Relaxed structures: TlNbF8

In TlNbF8, every Nb atom was replaced by V, Sb or Ta. Each began in the structure of TlNbF8, and the atoms and the lattice relaxed within its symmetry.

TlNbF8 (Amm2), relaxed in HSE06 (VASP):
{"group": "Amm2", "cell": {"a": 7.189, "b": 6.508, "c": 5.97}, "sites": [["F", "4c", 0.2934, 0, 0.407], ["F", "4c", 0.3021, 0, 0.8361], ["F", "4d", 0, 0.244, 0.1265], ["F", "4e", 0.5, 0.2221, 0.1493], ["Nb", "2b", 0.5, 0, 0.5868], ["Tl", "2a", 0, 0, 0.8753]]}

TlNbF8 (Amm2), relaxed in r2SCAN (VASP):
{"group": "Amm2", "cell": {"a": 7.096, "b": 6.561, "c": 5.779}, "sites": [["F", "4c", 0.2815, 0, 0.3994], ["F", "4c", 0.307, 0, 0.8413], ["F", "4d", 0, 0.2439, 0.1334], ["F", "4e", 0.5, 0.2236, 0.1492], ["Nb", "2b", 0.5, 0, 0.5736], ["Tl", "2a", 0, 0, 0.8797]]}

TlNbF8 (Amm2), relaxed in LDA (Quantum ESPRESSO) (doubtful: it relaxed to a cell whose proportions differ from the given one's by over 8%):
{"group": "Amm2", "cell": {"a": 6.968, "b": 6.533, "c": 5.519}, "sites": [["F", "4c", 0.2732, 0, 0.3931], ["F", "4c", 0.3102, 0, 0.8458], ["F", "4d", 0, 0.2425, 0.1366], ["F", "4e", 0.5, 0.2248, 0.1531], ["Nb", "2b", 0.5, 0, 0.564], ["Tl", "2a", 0, 0, 0.8788]]}

TlNbF8 (Amm2), relaxed in SCAN+rVV10 (VASP):
{"group": "Amm2", "cell": {"a": 7.009, "b": 6.596, "c": 5.611}, "sites": [["F", "4c", 0.2757, 0, 0.3918], ["F", "4c", 0.309, 0, 0.8437], ["F", "4d", 0, 0.247, 0.1387], ["F", "4e", 0.5, 0.2258, 0.1484], ["Nb", "2b", 0.5, 0, 0.565], ["Tl", "2a", 0, 0, 0.8898]]}

TlNbF8 (Amm2), relaxed in WC (SIESTA):
{"group": "Amm2", "cell": {"a": 7.164, "b": 6.539, "c": 5.979}, "sites": [["F", "4c", 0.2878, 0, 0.4102], ["F", "4c", 0.3077, 0, 0.8446], ["F", "4d", 0, 0.2376, 0.1222], ["F", "4e", 0.5, 0.2205, 0.1504], ["Nb", "2b", 0.5, 0, 0.5869], ["Tl", "2a", 0, 0, 0.8583]]}

TlVF8 (Amm2), relaxed in PBEsol (VASP):
{"group": "Amm2", "cell": {"a": 6.983, "b": 6.238, "c": 6.209}, "sites": [["F", "4c", 0.3107, 0, 0.837], ["F", "4c", 0.3114, 0, 0.427], ["F", "4d", 0, 0.2417, 0.1121], ["F", "4e", 0.5, 0.225, 0.1436], ["Tl", "2a", 0, 0, 0.8557], ["V", "2b", 0.5, 0, 0.6048]]}

TlVF8 (Amm2), relaxed in r2SCAN (VASP):
{"group": "Amm2", "cell": {"a": 6.937, "b": 6.213, "c": 6.187}, "sites": [["F", "4c", 0.3088, 0, 0.4238], ["F", "4c", 0.3122, 0, 0.8341], ["F", "4d", 0, 0.2416, 0.1211], ["F", "4e", 0.5, 0.2232, 0.1376], ["Tl", "2a", 0, 0, 0.8655], ["V", "2b", 0.5, 0, 0.6015]]}

TlVF8 (Amm2), relaxed in LDA (GPAW):
{"group": "Amm2", "cell": {"a": 6.792, "b": 6.056, "c": 6.113}, "sites": [["F", "4c", 0.3067, 0, 0.4238], ["F", "4c", 0.313, 0, 0.8379], ["F", "4d", 0, 0.2418, 0.1187], ["F", "4e", 0.5, 0.2211, 0.1394], ["Tl", "2a", 0, 0, 0.8627], ["V", "2b", 0.5, 0, 0.5978]]}

TlVF8 (Amm2), relaxed in WC (SIESTA):
{"group": "Amm2", "cell": {"a": 6.991, "b": 6.261, "c": 6.261}, "sites": [["F", "4c", 0.3111, 0, 0.4289], ["F", "4c", 0.3134, 0, 0.8384], ["F", "4d", 0, 0.2385, 0.1119], ["F", "4e", 0.5, 0.2259, 0.143], ["Tl", "2a", 0, 0, 0.8512], ["V", "2b", 0.5, 0, 0.6047]]}

TlSbF8 (Amm2), unstable to distortion according to a learned potential, relaxed in PBEsol (VASP):
{"group": "Amm2", "cell": {"a": 7.238, "b": 6.538, "c": 5.826}, "sites": [["F", "4c", 0.2905, 0, 0.4382], ["F", "4c", 0.3036, 0, 0.8712], ["F", "4d", 0, 0.2278, 0.0721], ["F", "4e", 0.5, 0.2148, 0.16], ["Sb", "2b", 0.5, 0, 0.6341], ["Tl", "2a", 0, 0, 0.7826]]}

TlSbF8 (Amm2), unstable to distortion according to a learned potential, relaxed in r2SCAN (VASP):
{"group": "Amm2", "cell": {"a": 7.198, "b": 6.451, "c": 5.919}, "sites": [["F", "4c", 0.2921, 0, 0.4177], ["F", "4c", 0.3084, 0, 0.8485], ["F", "4d", 0, 0.2366, 0.1157], ["F", "4e", 0.5, 0.2134, 0.1391], ["Sb", "2b", 0.5, 0, 0.6091], ["Tl", "2a", 0, 0, 0.8489]]}

TlSbF8 (Amm2), unstable to distortion according to a learned potential, relaxed in LDA (GPAW) (doubtful: it relaxed to a cell whose proportions differ from the given one's by over 8%):
{"group": "Amm2", "cell": {"a": 7.042, "b": 6.499, "c": 5.53}, "sites": [["F", "4c", 0.2855, 0, 0.4404], ["F", "4c", 0.3017, 0, 0.8863], ["F", "4d", 0, 0.2203, 0.0594], ["F", "4e", 0.5, 0.2174, 0.1658], ["Sb", "2b", 0.5, 0, 0.6433], ["Tl", "2a", 0, 0, 0.753]]}

TlSbF8 (Amm2), unstable to distortion according to a learned potential, relaxed in WC (SIESTA) (doubtful: it relaxed to a cell whose proportions differ from the given one's by over 8%):
{"group": "Amm2", "cell": {"a": 7.237, "b": 6.642, "c": 5.728}, "sites": [["F", "4c", 0.2839, 0, 0.4425], ["F", "4c", 0.2996, 0, 0.8857], ["F", "4d", 0, 0.2152, 0.0619], ["F", "4e", 0.5, 0.2144, 0.1656], ["Sb", "2b", 0.5, 0, 0.6444], ["Tl", "2a", 0, 0, 0.7442]]}

TlTaF8 (Amm2), unstable to distortion according to a learned potential, relaxed in PBEsol (VASP) (doubtful: two programs disagree under PBEsol):
{"group": "Amm2", "cell": {"a": 7.151, "b": 6.553, "c": 5.865}, "sites": [["F", "4c", 0.2867, 0, 0.4036], ["F", "4c", 0.3061, 0, 0.8427], ["F", "4d", 0, 0.2426, 0.1256], ["F", "4e", 0.5, 0.2204, 0.1511], ["Ta", "2b", 0.5, 0, 0.5842], ["Tl", "2a", 0, 0, 0.8698]]}

TlTaF8 (Amm2), unstable to distortion according to a learned potential, relaxed in r2SCAN (VASP) (doubtful: two programs disagree under PBEsol):
{"group": "Amm2", "cell": {"a": 7.086, "b": 6.625, "c": 5.722}, "sites": [["F", "4c", 0.2818, 0, 0.3933], ["F", "4c", 0.3074, 0, 0.8412], ["F", "4d", 0, 0.2473, 0.1376], ["F", "4e", 0.5, 0.2236, 0.1459], ["Ta", "2b", 0.5, 0, 0.574], ["Tl", "2a", 0, 0, 0.89]]}

TlTaF8 (Amm2), unstable to distortion according to a learned potential, relaxed in LDA (GPAW) (doubtful: it relaxed to a cell whose proportions differ from the given one's by over 8%):
{"group": "Amm2", "cell": {"a": 6.934, "b": 6.549, "c": 5.478}, "sites": [["F", "4c", 0.2735, 0, 0.3881], ["F", "4c", 0.3103, 0, 0.846], ["F", "4d", 0, 0.247, 0.1388], ["F", "4e", 0.5, 0.2249, 0.1511], ["Ta", "2b", 0.5, 0, 0.5632], ["Tl", "2a", 0, 0, 0.8888]]}

TlTaF8 (Amm2), unstable to distortion according to a learned potential, relaxed in WC (SIESTA):
{"group": "Amm2", "cell": {"a": 7.171, "b": 6.549, "c": 5.986}, "sites": [["F", "4c", 0.2911, 0, 0.4088], ["F", "4c", 0.3079, 0, 0.8442], ["F", "4d", 0, 0.24, 0.1224], ["F", "4e", 0.5, 0.2195, 0.1481], ["Ta", "2b", 0.5, 0, 0.5905], ["Tl", "2a", 0, 0, 0.8625]]}

TlVF8 (Amm2), held on the lattice of TlNbF8, relaxed in HSE06 (VASP):
{"group": "Amm2", "cell": {"a": 7.188, "b": 6.507, "c": 5.97}, "sites": [["F", "4c", 0.3045, 0, 0.8376], ["F", "4c", 0.3207, 0, 0.4204], ["F", "4d", 0, 0.2449, 0.1094], ["F", "4e", 0.5, 0.2395, 0.1509], ["Tl", "2a", 0, 0, 0.8564], ["V", "2b", 0.5, 0, 0.6069]]}

TlVF8 (Amm2), held on the lattice of TlNbF8, relaxed in PBEsol (VASP):
{"group": "Amm2", "cell": {"a": 7.143, "b": 6.515, "c": 5.904}, "sites": [["F", "4c", 0.3072, 0, 0.8443], ["F", "4c", 0.3166, 0, 0.4178], ["F", "4d", 0, 0.2435, 0.1096], ["F", "4e", 0.5, 0.237, 0.1486], ["Tl", "2a", 0, 0, 0.8528], ["V", "2b", 0.5, 0, 0.6066]]}

TlVF8 (Amm2), held on the lattice of TlNbF8, relaxed in r2SCAN (VASP):
{"group": "Amm2", "cell": {"a": 7.096, "b": 6.563, "c": 5.776}, "sites": [["F", "4c", 0.3095, 0, 0.8451], ["F", "4c", 0.3133, 0, 0.4106], ["F", "4d", 0, 0.2431, 0.1205], ["F", "4e", 0.5, 0.2383, 0.1413], ["Tl", "2a", 0, 0, 0.8632], ["V", "2b", 0.5, 0, 0.6019]]}

TlVF8 (Amm2), held on the lattice of TlNbF8, relaxed in LDA (GPAW):
{"group": "Amm2", "cell": {"a": 6.934, "b": 6.471, "c": 5.592}, "sites": [["F", "4c", 0.3096, 0, 0.4057], ["F", "4c", 0.3105, 0, 0.8521], ["F", "4d", 0, 0.2428, 0.1214], ["F", "4e", 0.5, 0.2394, 0.1419], ["Tl", "2a", 0, 0, 0.8627], ["V", "2b", 0.5, 0, 0.5953]]}

TlVF8 (Amm2), held on the lattice of TlNbF8, relaxed in WC (SIESTA):
{"group": "Amm2", "cell": {"a": 7.165, "b": 6.538, "c": 5.98}, "sites": [["F", "4c", 0.3094, 0, 0.8454], ["F", "4c", 0.3172, 0, 0.4213], ["F", "4d", 0, 0.2413, 0.1069], ["F", "4e", 0.5, 0.2378, 0.1494], ["Tl", "2a", 0, 0, 0.8464], ["V", "2b", 0.5, 0, 0.6077]]}
